Relaxed structures from a DFT study of Al on Te's site in TeO2 (P41212)

They can include metastable forms and reference structures, such as a clean host or a free molecule. Learned potentials proposed many of the starting structures, and made any amorphous part.

A periodic cell (1 Al, 32 O and 15 Te atoms, charge -3), relaxed in r2SCAN:
48
Lattice="-9.6885 0 0 0 -9.6885 0 -4.8443 -4.8443 7.7035" pbc="T T T"
Te -4.747 -9.539 0.039
Te -4.599 -4.753 0.02
Te -9.548 -4.792 0.115
O -9.428 -1.01 0.356
O -2.983 -6.145 0.501
O -7.829 -5.978 0.481
O -3.119 -1.139 0.562
Te -7.705 -1.25 1.305
O -4.225 -8.419 1.446
O -9.131 -8.093 1.393
O -3.917 -3.684 1.39
O -9.223 -3.831 1.635
Te -7.482 -7.206 1.878
Te -2.358 -2.181 1.924
Te -2.528 -7.213 1.991
O -6.014 -5.557 2.38
O -5.767 -10.602 2.504
O -10.949 -5.679 2.517
O -11.104 -10.172 2.556
O -8.512 -11.061 3.1
O -3.506 -11.582 3.417
O -8.406 -6.561 3.41
O -3.671 -6.613 3.354
Te -9.781 -9.736 3.848
Te -9.766 -5.009 3.838
Te -5 -5.027 3.838
Te -4.819 -9.992 3.94
O -11.363 -3.705 4.345
O -6.504 -8.673 4.386
O -6.67 -3.836 4.364
O -11.542 -8.491 4.496
O -10.172 -10.954 5.192
O -5.487 -6.21 5.224
O -5.401 -11.161 5.318
O -10.342 -6.116 5.274
Te -7.124 -12.375 5.747
Te -11.973 -12.286 5.746
Te -7.051 -7.514 5.767
Te -11.936 -7.415 5.946
O -8.334 -9.129 6.255
O -8.488 -4.151 6.299
O -13.24 -3.959 6.26
O -13.245 -8.924 6.464
O -6.142 -13.081 7.166
O -10.807 -12.79 7.175
O -6.047 -8.108 7.228
O -10.64 -8.008 7.181
Al -14.335 -13.857 7.625

A periodic cell (1 Al, 32 O and 15 Te atoms, charge -1), relaxed in r2SCAN:
48
Lattice="-9.6885 0 0 0 -9.6885 0 -4.8443 -4.8443 7.7035" pbc="T T T"
Te -4.722 -9.56 0.015
Al -9.186 -9.188 0
Te -4.694 -4.693 0.001
O -7.953 -5.959 0.525
O -3.078 -6.047 0.503
O -3.124 -1.164 0.495
O -8.436 -1.086 0.5
O -4.139 -8.448 1.416
O -9.071 -3.603 1.429
O -4.108 -3.589 1.4
O -8.919 -8.309 1.476
Te -7.616 -2.171 1.801
Te -2.539 -7.157 1.931
Te -7.447 -7.139 1.935
Te -2.539 -2.245 1.925
O -6.196 -10.321 2.43
O -10.913 -5.549 2.436
O -6.034 -5.453 2.409
O -11.021 -10.308 2.47
O -3.744 -11.462 3.293
O -8.617 -11.439 3.332
O -3.654 -6.616 3.334
O -8.448 -6.529 3.423
Te -9.829 -9.802 3.848
Te -5.033 -9.876 3.851
Te -9.812 -4.967 3.851
Te -4.959 -4.984 3.857
O -11.372 -3.603 4.281
O -6.618 -8.587 4.411
O -11.46 -8.496 4.371
O -6.595 -3.772 4.372
O -5.465 -6.176 5.235
O -5.478 -11.038 5.274
O -10.298 -10.876 5.296
O -10.393 -6.067 5.267
Te -11.981 -12.291 5.77
Te -12.001 -7.381 5.774
Te -7.091 -7.382 5.78
Te -7.014 -12.459 5.904
O -13.149 -4.076 6.229
O -13.292 -8.982 6.288
O -8.435 -8.952 6.305
O -8.447 -4.227 6.274
O -5.928 -13.282 7.203
O -10.8 -12.795 7.179
O -6.011 -7.968 7.21
O -10.892 -7.922 7.202
Te -14.405 -9.565 7.689

A periodic cell (1 Al, 32 O and 15 Te atoms, charge -3), relaxed in r2SCAN:
48
Lattice="-9.6885 0 0 0 -9.6885 0 -4.8443 -4.8443 7.7035" pbc="T T T"
Te -4.739 -9.595 0.008
Te -9.58 -4.718 0.037
Al -9.419 -9.312 0.182
Te -4.668 -4.708 0.166
O -3.4 -1.343 0.383
O -3.054 -6.113 0.488
O -7.946 -5.898 0.583
O -8.159 -1.035 0.598
O -1.076 -10.147 1.017
O -4.078 -8.52 1.42
O -9.081 -3.551 1.427
O -8.987 -8.206 1.492
O -4.053 -3.694 1.565
Te -2.15 -1.829 1.8
Te -2.498 -7.187 1.928
Te -7.483 -2.209 1.867
Te -7.485 -7.158 1.953
O -6.105 -10.342 2.418
O -10.892 -5.559 2.441
O -6.031 -5.457 2.445
O -3.47 -11.023 3.169
O -3.632 -6.618 3.305
O -8.511 -11.542 3.404
O -8.44 -6.465 3.441
Te -4.942 -9.794 3.812
Te -10.022 -10.113 3.912
Te -9.836 -4.977 3.902
Te -4.96 -4.997 3.888
O -11.571 -8.594 4.417
O -11.471 -3.768 4.446
O -6.599 -3.783 4.411
O -6.711 -8.665 4.452
O -5.372 -11.069 5.143
O -5.492 -6.239 5.203
O -10.358 -6.179 5.256
O -10.275 -11.058 5.537
Te -7.043 -12.311 5.828
Te -7.177 -7.456 5.801
Te -12.024 -7.431 5.807
Te -12.106 -12.396 5.887
O -13.328 -9 6.321
O -8.523 -4.097 6.282
O -8.428 -8.959 6.435
O -13.315 -4.149 6.386
O -5.961 -12.926 7.194
O -6.018 -7.969 7.212
O -10.935 -7.942 7.253
O -10.989 -12.822 7.359

A periodic cell (1 Al, 32 O and 15 Te atoms, charge -3), relaxed in r2SCAN:
48
Lattice="-9.6885 0 0 0 -9.6885 0 -4.8443 -4.8443 7.7035" pbc="T T T"
Al -9.193 -9.262 0.025
Te -9.516 -4.798 0.056
O -3.024 -6.006 0.487
O -7.865 -5.927 0.544
O -8.523 -1.16 0.46
O -3.153 -1.199 0.48
O -4.063 -8.396 1.254
O -8.845 -8.291 1.447
O -4.113 -3.609 1.366
O -8.941 -3.563 1.464
Te -7.584 -2.111 1.798
Te -2.558 -7.208 1.887
Te -2.581 -2.246 1.927
O -6.306 -10.045 2.045
Te -7.396 -7.134 1.96
O -6.015 -5.351 2.445
O -11.038 -10.322 2.5
O -10.969 -5.523 2.506
O -3.825 -11.532 3.265
O -8.57 -11.334 3.328
O -3.693 -6.712 3.269
O -8.468 -6.473 3.37
Te -5.356 -9.992 3.748
Te -4.863 -4.977 3.849
Te -9.834 -9.783 3.864
Te -9.839 -4.937 3.887
O -6.806 -8.466 4.297
O -11.393 -3.573 4.322
O -11.501 -8.529 4.386
O -6.252 -3.639 4.456
O -5.437 -6.193 5.194
O -10.273 -10.849 5.313
O -10.428 -6.087 5.255
Te -12.041 -12.268 5.8
Te -12.085 -7.453 5.787
Te -7.096 -7.317 5.757
Te -6.62 -12.368 6.052
O -8.485 -4.195 6.148
O -4.999 -11.408 6.332
O -13.289 -9.03 6.318
O -8.481 -8.917 6.277
O -13.122 -4.104 6.26
O -6.027 -8.045 7.099
O -10.836 -12.742 7.197
O -10.938 -7.944 7.21
O -6.017 -13.678 7.315
Te -9.548 -14.377 7.586
Te -9.534 -9.566 7.678

A periodic cell (1 Al, 64 O and 31 Te atoms, charge -3), relaxed in r2SCAN:
96
Lattice="0 9.6885 -7.7035 9.6885 0 -7.7035 -9.6885 0 -7.7035" pbc="T T T"
O 1.139 7.827 -19.685
Te -0.3 9.378 -19.266
Te 4.663 9.568 -19.25
O -1.657 6.052 -18.693
O 4.168 8.397 -17.854
O -0.588 8.438 -17.587
Te 2.554 7.103 -17.306
Te -2.211 7.165 -17.281
O -3.559 5.532 -16.814
O 1.209 5.545 -16.805
O 3.639 6.574 -15.856
O -1.203 6.565 -15.811
Te 0.163 4.949 -15.353
Te -4.691 5.001 -15.426
Te 4.955 4.953 -15.298
Al 0.164 0.383 -15.226
O 6.159 8.287 -15.027
O -3.104 3.659 -14.911
O 1.767 3.739 -14.87
O -3.048 8.54 -14.896
O 1.728 8.517 -14.845
O -8.225 8.687 -14.781
O 8.474 9.233 -14.48
O -4.155 6.126 -14.021
O 0.679 6.099 -13.95
O 0.612 1.482 -13.906
O 5.568 5.94 -13.878
Te 7.463 7.871 -13.652
Te -2.524 2.538 -13.51
Te 2.147 2.504 -13.458
Te -2.555 7.408 -13.475
Te 2.308 7.395 -13.453
Te -7.54 7.502 -13.537
O -6.122 4.171 -12.98
O -1.233 4.161 -12.99
O 3.612 4.21 -12.983
O 3.631 8.994 -13.017
O -1.248 8.98 -12.933
O -6.198 9.073 -12.936
O 6.25 8.423 -12.227
O -3.659 3.078 -12.119
O 6.007 3.11 -12.077
O -3.728 7.965 -12.11
O 1.214 3.243 -11.98
O 1.212 7.939 -12.022
Te 4.75 4.75 -11.632
Te 4.728 9.613 -11.607
Te -5.015 4.637 -11.503
Te -0.162 4.72 -11.537
Te 9.551 4.697 -11.535
Te -0.178 9.511 -11.463
O 3.066 6.011 -11.062
O -1.853 1.111 -11.029
O 3.137 1.19 -10.962
O -1.863 5.934 -11.028
O -6.594 5.952 -10.983
O 4.299 8.333 -10.267
O -5.533 3.442 -10.206
O 4.185 3.641 -10.179
O -0.703 3.568 -10.149
O 9.021 3.565 -10.136
O -0.735 8.328 -10.137
Te 2.608 7.188 -9.683
Te -7.356 2.032 -9.566
Te 7.417 2.224 -9.562
Te -2.321 2.271 -9.63
Te 2.615 2.386 -9.599
Te -2.402 7.068 -9.619
O -3.63 0.697 -9.081
O 6.071 0.659 -9.142
O -3.65 5.506 -9.079
O 1.227 5.602 -9.107
O -8.578 0.64 -9.047
O 1.389 0.749 -8.963
O -6.12 1.582 -8.176
O -1.167 1.739 -8.238
O 8.54 1.675 -8.209
O 3.76 1.951 -8.178
O -1.263 6.543 -8.209
O 3.689 6.627 -8.248
Te -4.737 0.126 -7.674
Te 4.932 0.124 -7.725
Te 0.175 0.175 -7.676
Te 0.095 5.017 -7.723
O -3.086 3.602 -7.225
O 1.713 3.73 -7.159
O -4.199 1.243 -6.266
O 5.609 1.171 -6.304
O 0.577 6.142 -6.296
O 0.648 1.311 -6.235
Te -2.545 2.554 -5.767
Te 2.273 2.587 -5.767
O -1.269 4.145 -5.248
O 1.165 3.1 -4.334
O 2.907 0.971 -3.303
O -1.764 1.127 -3.325

A periodic cell (64 O and 32 Te atoms), relaxed in r2SCAN:
96
Lattice="0 9.6885 -7.7035 9.6885 0 -7.7035 -9.6885 0 -7.7035" pbc="T T T"
O -1.272 9.013 -20.671
O 1.155 7.939 -19.765
Te -0.145 9.545 -19.26
O -1.747 6.006 -18.755
O -0.679 8.424 -17.844
O 4.165 8.424 -17.844
Te -2.279 7.123 -17.334
Te 2.566 7.123 -17.334
O -3.57 5.517 -16.821
O 1.274 5.517 -16.821
O -1.149 6.589 -15.925
O 3.695 6.589 -15.925
Te -4.698 4.989 -15.408
Te 0.146 4.989 -15.408
O -3.102 3.688 -14.891
O 1.742 3.688 -14.891
O -7.946 8.533 -14.892
O -3.102 8.533 -14.892
O 1.742 8.533 -14.892
O 6.586 8.532 -14.892
O 0.675 1.267 -13.991
O -4.169 6.111 -13.991
O 0.675 6.111 -13.991
O 5.52 6.111 -13.991
Te -2.567 2.564 -13.478
Te 2.278 2.564 -13.478
Te -7.411 7.408 -13.478
Te -2.567 7.408 -13.478
Te 2.278 7.408 -13.478
Te 7.122 7.408 -13.478
O -6.116 4.168 -12.967
O -1.272 4.168 -12.967
O 3.573 4.168 -12.967
O -6.116 9.013 -12.967
O -1.271 9.013 -12.967
O 3.573 9.013 -12.967
O -3.69 3.095 -12.061
O 1.155 3.095 -12.061
O 5.999 3.095 -12.062
O -3.689 7.939 -12.061
O 1.155 7.939 -12.061
O 5.999 7.939 -12.061
Te -4.989 4.701 -11.556
Te -0.145 4.701 -11.556
Te 4.699 4.701 -11.556
Te -4.989 9.545 -11.556
Te -0.145 9.545 -11.556
Te 4.699 9.545 -11.556
O -6.591 1.162 -11.051
O -1.747 1.162 -11.051
O 3.098 1.162 -11.051
O -6.591 6.006 -11.051
O -1.747 6.006 -11.051
O 3.098 6.006 -11.051
O -5.523 3.58 -10.141
O -0.679 3.58 -10.141
O 4.165 3.58 -10.141
O 9.01 3.58 -10.141
O -0.679 8.424 -10.141
O 4.166 8.424 -10.141
Te -7.123 2.279 -9.63
Te -2.279 2.279 -9.63
Te 2.566 2.279 -9.63
Te 7.41 2.279 -9.63
Te -2.279 7.123 -9.63
Te 2.566 7.123 -9.63
O -8.415 0.673 -9.118
O -3.57 0.673 -9.118
O 1.274 0.673 -9.118
O 6.118 0.673 -9.118
O -3.57 5.517 -9.117
O 1.274 5.517 -9.118
O -5.993 1.745 -8.221
O -1.149 1.745 -8.221
O 3.696 1.745 -8.221
O 8.54 1.745 -8.221
O -1.149 6.589 -8.221
O 3.695 6.589 -8.221
Te -9.543 0.145 -7.704
Te -4.698 0.144 -7.704
Te 0.146 0.144 -7.704
Te 4.99 0.144 -7.704
Te -4.698 4.989 -7.704
Te 0.146 4.989 -7.704
O -3.102 3.688 -7.188
O 1.742 3.688 -7.188
O -4.169 1.267 -6.287
O 0.675 1.267 -6.287
O 5.519 1.267 -6.287
O 0.675 6.111 -6.287
Te -2.567 2.564 -5.775
Te 2.278 2.564 -5.775
O -1.271 4.168 -5.264
O 1.155 3.095 -4.358
Te -0.145 4.701 -3.853
O -1.747 1.162 -3.348

A periodic cell (1 Al, 64 O and 31 Te atoms, charge -1), relaxed in r2SCAN:
96
Lattice="0 9.6885 -7.7035 9.6885 0 -7.7035 -9.6885 0 -7.7035" pbc="T T T"
O -1.367 9.082 -20.684
O 1.015 7.925 -19.774
Te -0.218 9.572 -19.283
Te 4.593 9.561 -19.343
O -1.696 5.943 -18.677
O 4.088 8.415 -17.926
O -0.759 8.476 -17.848
Te 2.54 7.118 -17.37
Te -2.281 7.101 -17.316
O -3.576 5.494 -16.802
O 1.243 5.511 -16.818
O 3.682 6.596 -15.96
O -1.152 6.608 -15.893
Te -4.713 4.974 -15.407
Te 0.159 4.973 -15.382
O -3.092 3.665 -14.882
O 1.751 3.736 -14.878
O -3.081 8.533 -14.922
O 1.743 8.519 -14.89
O 6.536 8.506 -14.909
O -8.532 8.57 -14.891
O -4.193 6.109 -14.01
O 0.672 6.118 -13.973
O 5.537 6.118 -14.006
O 0.731 1.404 -13.949
Te -7.68 7.502 -13.607
Te 2.214 2.54 -13.469
Te -2.563 2.557 -13.452
Te -2.588 7.407 -13.497
Te 2.3 7.38 -13.499
Te 7.124 7.421 -13.488
O -6.122 4.141 -12.961
O -1.24 4.134 -12.958
O 3.648 4.245 -12.993
O -1.215 8.931 -12.965
O 3.603 8.998 -12.996
O -6.258 9.084 -13.041
O -3.685 3.107 -12.061
O 5.992 7.889 -12.054
O -3.748 7.992 -12.137
O 5.989 3.043 -12.022
O 1.214 3.195 -11.992
O 1.22 7.911 -12.048
Te -4.999 4.736 -11.551
Te 4.736 4.69 -11.56
Te 4.713 9.547 -11.572
Te -0.142 4.714 -11.54
Te -0.117 9.47 -11.531
O -6.492 1.217 -11.118
O -1.776 1.223 -11.063
O 3.025 1.17 -11.059
O -6.643 5.992 -11.088
O -1.798 5.995 -11.057
O 3.109 6.006 -11.05
O 4.134 8.452 -10.151
O 9.084 3.434 -10.067
O -0.692 3.607 -10.114
O 4.14 3.57 -10.147
O -5.444 3.651 -10.116
O -0.607 8.325 -10.129
Te 2.558 7.126 -9.657
Te -7.147 2.215 -9.639
Te -2.308 2.301 -9.61
Te 2.553 2.3 -9.63
Te -2.267 7.125 -9.622
Te 7.503 2.01 -9.503
O 6.049 0.588 -9.15
O -8.281 0.73 -9.16
O -3.567 0.671 -9.137
O 1.257 0.664 -9.115
O -3.567 5.535 -9.103
O 1.247 5.508 -9.103
O 8.573 1.159 -8.219
O -1.166 1.745 -8.221
O 3.69 1.737 -8.232
O -5.948 1.753 -8.232
O -1.18 6.537 -8.201
O 3.669 6.598 -8.23
Te 0.136 0.136 -7.704
Te 4.946 0.104 -7.687
Te -4.714 0.158 -7.73
Al -9.224 0.464 -7.703
Te 0.104 4.945 -7.72
Te -4.703 4.984 -7.704
O -3.093 3.678 -7.151
O 1.736 3.687 -7.174
O -4.176 1.239 -6.291
O 5.509 1.244 -6.303
O 0.665 1.254 -6.291
O 0.588 6.046 -6.256
Te 2.3 2.552 -5.775
Te -2.571 2.539 -5.739
O -1.277 4.089 -5.182
O 1.167 3.024 -4.348
Te -0.128 4.594 -3.768
O -1.762 1.018 -3.337

A periodic cell (1 Al, 64 O and 31 Te atoms, charge -3), relaxed in r2SCAN:
96
Lattice="0 9.6885 -7.7035 9.6885 0 -7.7035 -9.6885 0 -7.7035" pbc="T T T"
O -1.368 9.075 -20.7
O 1.056 7.966 -19.772
Te -0.221 9.581 -19.309
Te 4.613 9.573 -19.28
O 4.04 8.414 -17.909
O -0.767 8.482 -17.879
Te -2.338 7.14 -17.366
Te 2.473 7.074 -17.365
O 1.274 5.421 -16.832
O -3.63 5.506 -16.829
O -0.076 2.947 -16.7
O -1.176 6.532 -16.049
O 3.638 6.598 -15.957
Te 0.202 4.839 -15.401
Te -4.729 4.994 -15.408
O -3.127 3.709 -14.859
O 1.838 3.759 -14.856
O 6.449 8.445 -14.942
O -3.07 8.541 -14.91
O 1.716 8.512 -14.925
O -8.325 8.57 -14.872
O 0.788 1.41 -13.981
O 5.562 6.03 -14.008
O -4.196 6.139 -14.02
O 0.751 6.121 -14.027
Te -7.6 7.46 -13.551
Te -2.621 2.535 -13.471
Te 2.284 7.333 -13.55
Te -2.57 7.421 -13.491
Te 7.089 7.408 -13.509
Te 2.257 2.545 -13.444
O 3.603 4.274 -12.971
O -6.207 9.085 -13.006
O 3.513 9.078 -12.979
O -6.173 4.139 -12.909
O -1.286 4.134 -12.917
O -1.225 8.976 -12.949
O -3.736 3.067 -12.069
O 6.012 3.166 -12.13
O 1.206 7.815 -12.088
O 5.912 7.926 -12.135
O -3.72 7.978 -12.111
O 1.199 3.184 -12.007
Te 4.728 4.729 -11.567
Te -0.035 9.467 -11.558
Te 4.677 9.571 -11.606
Te 9.265 4.513 -11.524
Te -5.015 4.739 -11.538
Te -0.167 4.73 -11.54
O 7.774 6.082 -11.151
O -1.788 1.219 -11.077
O -6.489 1.271 -11.105
O -6.623 6.011 -11.09
O 3.04 1.186 -11.044
O -1.807 6 -11.049
O 3.108 6.022 -11.033
O 4.14 3.575 -10.173
O -0.553 8.269 -10.2
O 4.122 8.471 -10.169
O -0.69 3.606 -10.121
O -5.437 3.694 -10.071
Te 2.537 7.145 -9.653
Te -7.202 2.195 -9.607
Te -2.324 2.307 -9.627
Te 2.551 2.336 -9.631
Te -2.243 7.196 -9.646
Te 7.953 2.037 -9.309
O -8.224 0.629 -9.171
O 5.986 0.625 -9.193
O -3.577 0.694 -9.12
O 1.243 0.67 -9.149
O 1.268 5.524 -9.127
O -3.604 5.615 -9.126
O -5.968 1.755 -8.198
O -1.177 1.751 -8.244
O 3.641 1.787 -8.209
O -1.187 6.585 -8.222
O 3.651 6.631 -8.216
O 8.545 0.662 -8.14
Te 4.941 0.122 -7.761
Te -4.73 4.984 -7.762
Te 0.131 0.115 -7.743
Te -4.722 0.174 -7.708
Al -9.142 0.386 -7.678
Te 0.109 4.98 -7.72
O -3.165 3.592 -7.328
O 1.696 3.713 -7.137
O -4.152 1.236 -6.281
O 0.645 1.242 -6.337
O 5.531 1.243 -6.327
O 0.623 6.147 -6.344
Te -2.542 2.631 -5.819
Te 2.223 2.554 -5.733
O -1.304 4.266 -5.569
O 1.031 2.946 -4.345
O -1.457 1.113 -3.25

A periodic cell (1 Al, 32 O and 15 Te atoms, charge -1), relaxed in HSE06:
48
Lattice="-9.6885 0 0 0 -9.6885 0 -4.8443 -4.8443 7.7035" pbc="T T T"
Te -4.701 -9.544 0.015
Al -9.187 -9.189 0
Te -4.677 -4.677 -0.001
O -7.965 -5.954 0.532
O -3.088 -6.045 0.504
O -3.136 -1.165 0.496
O -8.449 -1.088 0.503
O -4.125 -8.445 1.411
O -9.061 -3.599 1.429
O -4.099 -3.588 1.395
O -8.914 -8.299 1.464
Te -7.639 -2.15 1.806
Te -7.458 -7.125 1.933
Te -2.558 -7.137 1.933
Te -2.557 -2.23 1.921
O -6.194 -10.335 2.434
O -10.91 -5.56 2.439
O -6.028 -5.456 2.405
O -11.024 -10.323 2.479
O -3.747 -11.45 3.288
O -8.618 -11.43 3.334
O -3.651 -6.601 3.334
O -8.453 -6.52 3.41
Te -5.048 -9.891 3.853
Te -9.846 -9.821 3.855
Te -9.826 -4.98 3.853
Te -4.978 -5.001 3.85
O -11.364 -3.608 4.294
O -6.607 -8.59 4.415
O -11.447 -8.494 4.37
O -6.586 -3.772 4.369
O -5.479 -6.179 5.226
O -5.491 -11.037 5.27
O -10.302 -10.872 5.299
O -10.405 -6.065 5.266
Te -11.97 -12.301 5.771
Te -11.981 -7.401 5.771
Te -7.074 -7.401 5.782
Te -6.993 -12.484 5.899
O -13.14 -4.071 6.242
O -13.29 -8.968 6.294
O -8.433 -8.942 6.308
O -8.442 -4.217 6.276
O -5.93 -13.295 7.2
O -10.797 -12.808 7.172
O -6.01 -7.98 7.209
O -10.89 -7.931 7.2
Te -14.39 -9.545 7.688

A periodic cell (1 Al, 32 O and 15 Te atoms, charge -3), relaxed in HSE06:
48
Lattice="-9.6885 0 0 0 -9.6885 0 -4.8443 -4.8443 7.7035" pbc="T T T"
Te -4.719 -9.58 0.013
Te -9.562 -4.699 0.04
Al -9.426 -9.311 0.186
Te -4.653 -4.693 0.161
O -3.402 -1.337 0.391
O -3.068 -6.113 0.493
O -7.963 -5.901 0.582
O -8.165 -1.035 0.601
O -1.09 -10.157 1.021
O -4.063 -8.519 1.42
O -9.073 -3.547 1.427
O -8.992 -8.214 1.493
O -4.044 -3.7 1.556
Te -2.163 -1.813 1.795
Te -2.509 -7.168 1.929
Te -7.513 -7.143 1.947
Te -7.502 -2.187 1.871
O -6.099 -10.356 2.416
O -10.893 -5.569 2.444
O -6.029 -5.472 2.445
O -3.452 -10.998 3.16
O -3.631 -6.612 3.301
O -8.517 -11.53 3.399
O -8.448 -6.461 3.434
Te -4.956 -9.817 3.808
Te -10.022 -10.112 3.912
Te -9.856 -4.998 3.902
Te -4.972 -5.01 3.884
O -11.557 -8.594 4.421
O -6.587 -3.785 4.412
O -6.696 -8.666 4.453
O -11.461 -3.771 4.464
O -5.371 -11.073 5.137
O -5.504 -6.24 5.19
O -10.368 -6.175 5.261
O -10.297 -11.052 5.515
Te -7.025 -12.325 5.824
Te -7.159 -7.476 5.802
Te -12.006 -7.448 5.808
Te -12.098 -12.413 5.9
O -13.327 -8.988 6.324
O -8.516 -4.082 6.293
O -8.425 -8.949 6.436
O -13.317 -4.143 6.399
O -5.96 -12.923 7.189
O -6.016 -7.982 7.21
O -10.935 -7.951 7.251
O -10.985 -12.833 7.357

A periodic cell (1 Al, 32 O and 15 Te atoms, charge -2, net moment 1 μB), relaxed in HSE06:
48
Lattice="-9.6885 0 0 0 -9.6885 0 -4.8443 -4.8443 7.7035" pbc="T T T"
Te -9.561 -4.681 0.031
Te -4.662 -4.676 0.141
O -3.388 -1.334 0.21
Al -9.475 -9.36 0.276
O -3.091 -6.076 0.512
O -8.018 -5.938 0.56
O -8.158 -1.03 0.627
O -1.085 -10.238 1.205
O -4.082 -8.508 1.385
O -9.082 -3.545 1.432
O -4.019 -3.619 1.498
O -9.023 -8.249 1.577
Te -2.288 -1.969 1.599
Te -2.527 -7.173 1.921
Te -7.506 -2.187 1.9
Te -7.539 -7.145 1.95
O -6.017 -10.415 2.395
O -6.001 -5.464 2.41
O -10.914 -5.575 2.462
O -3.267 -10.932 3.07
O -3.64 -6.639 3.314
O -8.502 -11.449 3.43
O -8.443 -6.438 3.436
Te -4.898 -9.863 3.798
Te -9.881 -4.972 3.907
Te -4.975 -5.044 3.88
Te -9.882 -9.934 4.006
O -6.656 -8.748 4.448
O -6.607 -3.858 4.443
O -11.436 -8.531 4.471
O -11.516 -3.805 4.492
O -5.268 -11.182 5.072
O -5.491 -6.293 5.175
O -10.343 -6.138 5.3
O -10.309 -10.977 5.451
Te -7.148 -7.481 5.728
Te -7.013 -12.373 5.84
Te -11.98 -7.397 5.844
Te -12.183 -12.461 5.913
O -13.322 -8.948 6.327
O -8.568 -4.016 6.259
O -8.454 -8.955 6.39
O -13.364 -4.156 6.464
O -6.012 -13.012 7.245
O -6.067 -7.95 7.207
O -10.994 -12.8 7.334
O -10.929 -7.919 7.294
Te -9.614 -14.373 7.677

A periodic cell (1 Al, 32 O and 15 Te atoms, charge -1), relaxed in DD-RSH-CAM:
48
Lattice="-9.6885 0 0 0 -9.6885 0 -4.8443 -4.8443 7.7035" pbc="T T T"
Te -4.678 -9.523 0.017
Al -9.176 -9.176 0.001
Te -4.662 -4.662 0
O -3.108 -5.997 0.547
O -8.487 -1.053 0.537
O -3.151 -1.144 0.532
O -7.964 -5.894 0.564
O -4.102 -8.414 1.377
O -8.914 -8.236 1.423
O -9.075 -3.56 1.399
O -4.108 -3.562 1.37
Te -7.674 -2.13 1.794
Te -7.493 -7.085 1.922
Te -2.568 -7.103 1.93
Te -2.594 -2.22 1.929
O -6.033 -5.457 2.438
O -6.23 -10.353 2.464
O -11.075 -10.346 2.518
O -10.932 -5.559 2.466
O -8.657 -11.415 3.292
O -3.783 -11.449 3.266
O -3.659 -6.589 3.314
O -8.482 -6.505 3.378
Te -9.875 -9.83 3.84
Te -5.081 -9.925 3.852
Te -9.843 -4.998 3.853
Te -4.986 -5.03 3.864
O -11.349 -3.637 4.326
O -6.605 -8.626 4.438
O -11.433 -8.502 4.391
O -6.571 -3.812 4.412
O -5.508 -11.074 5.24
O -5.502 -6.23 5.186
O -10.404 -6.087 5.239
O -10.302 -10.876 5.265
Te -11.929 -12.336 5.782
Te -11.948 -7.412 5.774
Te -7.065 -7.437 5.774
Te -6.974 -12.518 5.911
O -8.407 -8.952 6.333
O -13.259 -8.945 6.328
O -8.404 -4.23 6.306
O -13.079 -4.07 6.282
O -10.737 -12.806 7.139
O -5.896 -13.331 7.167
O -10.842 -7.951 7.157
O -5.989 -7.995 7.171
Te -14.368 -9.521 7.688

A periodic cell (1 Al, 32 O and 15 Te atoms, charge -3), relaxed in DD-RSH-CAM:
48
Lattice="-9.6885 0 0 0 -9.6885 0 -4.8443 -4.8443 7.7035" pbc="T T T"
Te -4.692 -9.554 0.007
Te -9.548 -4.674 0.037
Al -9.432 -9.289 0.207
Te -4.64 -4.691 0.161
O -3.384 -1.287 0.403
O -3.082 -6.095 0.529
O -7.987 -5.875 0.621
O -8.189 -1.005 0.652
O -1.095 -10.114 0.996
O -4.064 -8.496 1.396
O -9.071 -3.524 1.399
O -9.007 -8.178 1.485
O -4.069 -3.69 1.537
Te -2.153 -1.752 1.783
Te -2.534 -7.151 1.937
Te -7.52 -2.171 1.876
Te -7.551 -7.124 1.953
O -6.11 -10.38 2.439
O -10.934 -5.58 2.483
O -6.047 -5.487 2.465
O -3.443 -10.922 3.104
O -3.658 -6.615 3.288
O -8.531 -11.524 3.38
O -8.485 -6.447 3.411
Te -4.97 -9.831 3.801
Te -10.02 -10.111 3.915
Te -9.887 -5.019 3.908
Te -4.997 -5.046 3.884
O -11.541 -8.612 4.441
O -6.574 -3.821 4.443
O -6.691 -8.699 4.478
O -11.459 -3.821 4.506
O -5.363 -11.114 5.079
O -5.533 -6.273 5.16
O -10.374 -6.207 5.238
O -10.317 -11.074 5.474
Te -7.001 -12.35 5.819
Te -11.976 -7.478 5.812
Te -7.149 -7.512 5.798
Te -12.097 -12.457 5.905
O -8.482 -4.06 6.321
O -13.294 -8.982 6.359
O -13.293 -4.149 6.444
O -8.386 -8.96 6.472
O -5.93 -12.921 7.162
O -10.889 -7.98 7.214
O -5.986 -7.984 7.172
O -10.956 -12.834 7.321

A periodic cell (1 Al, 32 O and 15 Te atoms, charge -2, net moment 1 μB), relaxed in DD-RSH-CAM:
48
Lattice="-9.6885 0 0 0 -9.6885 0 -4.8443 -4.8443 7.7035" pbc="T T T"
Te -9.542 -4.65 0.029
Te -4.639 -4.657 0.146
O -3.368 -1.283 0.216
Al -9.483 -9.346 0.292
O -3.099 -6.057 0.54
O -8.032 -5.903 0.593
O -8.185 -1.004 0.663
O -1.086 -10.216 1.211
O -4.077 -8.485 1.358
O -9.078 -3.519 1.41
O -9.032 -8.21 1.546
O -4.017 -3.6 1.476
Te -2.294 -1.916 1.592
Te -7.575 -7.12 1.946
Te -2.554 -7.149 1.926
Te -7.529 -2.163 1.902
O -6.035 -10.425 2.417
O -6.021 -5.475 2.43
O -10.949 -5.587 2.493
O -3.292 -10.903 3.024
O -3.668 -6.635 3.294
O -8.516 -11.434 3.407
O -8.479 -6.423 3.408
Te -4.922 -9.886 3.8
Te -4.996 -5.075 3.879
Te -9.908 -4.998 3.906
Te -9.878 -9.931 4.018
O -6.636 -8.785 4.481
O -11.425 -8.55 4.497
O -6.595 -3.894 4.471
O -11.511 -3.849 4.532
O -5.273 -11.216 5.035
O -5.519 -6.328 5.137
O -10.347 -6.167 5.272
O -10.305 -10.985 5.427
Te -7.125 -7.52 5.727
Te -6.996 -12.412 5.839
Te -11.95 -7.418 5.846
Te -12.178 -12.501 5.919
O -8.546 -4.006 6.278
O -8.418 -8.959 6.423
O -13.29 -8.935 6.36
O -13.347 -4.156 6.505
O -6.001 -13.052 7.219
O -6.032 -7.95 7.178
O -10.971 -12.815 7.3
O -10.886 -7.93 7.262
Te -9.592 -14.349 7.673
